Relaxed structures: In4Sn4BiSb3

The Bi and Sb atoms of In4Sn4BiSb3 were arranged in different patterns on the sites that they share. All patterns used one cell of 24 atoms with 8 of these sites, and the atoms and the lattice relaxed.

In4Sn4BiSb3 (P3m1), relaxed in PBEsol (VASP):
{"group": "P3m1", "cell": {"a": 8.587, "c": 5.41}, "sites": [["Bi", "1a", 0, 0, 0.6668], ["In", "1b", "1/3", "2/3", 0], ["In", "3d", 0.3424, 0.1712, 0.0071], ["Sb", "3d", 0.0029, 0.5015, 0.6653], ["Sn", "1c", "2/3", "1/3", 0.3678], ["Sn", "3d", 0.1692, 0.3385, 0.3517]]}

In4Sn4BiSb3 (Cm), relaxed in r2SCAN (VASP):
{"group": "Cm", "cell": {"a": 10.964, "b": 8.673, "c": 9.305, "beta": 126.07}, "sites": [["Bi", "2a", 0.4974, 0, 0.3208], ["In", "2a", 0.495, 0.5, 0.9947], ["In", "2a", 0.4966, 0, 0.9791], ["In", "4b", 0.2518, 0.2398, 0.4959], ["Sb", "2a", 0.49, 0.5, 0.3257], ["Sb", "4b", 0.2452, 0.2472, 0.8262], ["Sn", "2a", 0.0097, 0, 0.6602], ["Sn", "2a", 0.0171, 0.5, 0.6609], ["Sn", "4b", 0.2566, 0.2519, 0.1552]]}

In4Sn4BiSb3 (Cm), relaxed in PBEsol (VASP):
{"group": "Cm", "cell": {"a": 10.713, "b": 8.585, "c": 9.188, "beta": 125.48}, "sites": [["Bi", "2a", 0.2059, 0, 0.6969], ["In", "2a", 0.0468, 0.5, 0.0442], ["In", "2a", 0.4808, 0.5, 0.9927], ["In", "4b", 0.2517, 0.2706, 0.4989], ["Sb", "2a", 0.1479, 0.5, 0.6636], ["Sb", "4b", 0.4172, 0.2407, 0.1699], ["Sn", "2a", 0.3271, 0, 0.3299], ["Sn", "2a", 0.3832, 0.5, 0.3586], ["Sn", "4b", 0.094, 0.2437, 0.8403]]}

In4Sn4BiSb3 (Pm), relaxed in r2SCAN (VASP):
{"group": "Pm", "cell": {"a": 7.514, "b": 4.332, "c": 10.979, "beta": 90.02}, "sites": [["Bi", "1a", 0.6744, 0, 0.3338], ["In", "1a", 0.006, 0, 0.0023], ["In", "1a", 0.0197, 0, 0.5022], ["In", "1b", 0.4974, 0.5, 0.5089], ["In", "1b", 0.5112, 0.5, 0.9995], ["Sb", "1a", 0.6783, 0, 0.8305], ["Sb", "1b", 0.1721, 0.5, 0.8348], ["Sb", "1b", 0.1764, 0.5, 0.3293], ["Sn", "1a", 0.3379, 0, 0.1784], ["Sn", "1a", 0.3405, 0, 0.687], ["Sn", "1b", 0.8437, 0.5, 0.6805], ["Sn", "1b", 0.8467, 0.5, 0.1782]]}

In4Sn4BiSb3 (Pm), relaxed in PBEsol (VASP):
{"group": "Pm", "cell": {"a": 7.44, "b": 4.292, "c": 10.816, "beta": 90.05}, "sites": [["Bi", "1b", 0.6737, 0.5, 0.3374], ["In", "1a", 0.4954, 0, 0.5105], ["In", "1a", 0.5127, 0, 0.999], ["In", "1b", 0.0047, 0.5, 0.0035], ["In", "1b", 0.0217, 0.5, 0.5014], ["Sb", "1a", 0.1709, 0, 0.838], ["Sb", "1a", 0.1773, 0, 0.3295], ["Sb", "1b", 0.6795, 0.5, 0.8308], ["Sn", "1a", 0.8449, 0, 0.6764], ["Sn", "1a", 0.8451, 0, 0.1771], ["Sn", "1b", 0.339, 0.5, 0.6868], ["Sn", "1b", 0.3394, 0.5, 0.1747]]}
